Relaxed structures: Al2NP

In Al2NP, every Al atom was replaced by Ga or In. Each began in the structure of Al2NP, and the atoms and the lattice relaxed within its symmetry.

Ga2NP (P-6m2), unstable to distortion according to a learned potential, relaxed in PBE+D3(BJ) (Quantum ESPRESSO):
{"group": "P-6m2", "cell": {"a": 3.659, "c": 5.958}, "sites": [["Ga", "1c", "1/3", "2/3", 0], ["Ga", "1f", "2/3", "1/3", 0.5], ["N", "1b", 0, 0, 0.5], ["P", "1e", "2/3", "1/3", 0]]}

In2NP (P-6m2), unstable to distortion according to a learned potential, relaxed in PBE+D3(BJ) (Quantum ESPRESSO):
{"group": "P-6m2", "cell": {"a": 4.035, "c": 5.986}, "sites": [["In", "1c", "1/3", "2/3", 0], ["In", "1f", "2/3", "1/3", 0.5], ["N", "1b", 0, 0, 0.5], ["P", "1e", "2/3", "1/3", 0]]}

Ga2NP (P-6m2), held on the lattice of Al2NP, relaxed in PBE+D3(BJ) (Quantum ESPRESSO):
{"group": "P-6m2", "cell": {"a": 3.653, "c": 5.521}, "sites": [["Ga", "1c", "1/3", "2/3", 0], ["Ga", "1f", "2/3", "1/3", 0.5], ["N", "1b", 0, 0, 0.5], ["P", "1e", "2/3", "1/3", 0]]}
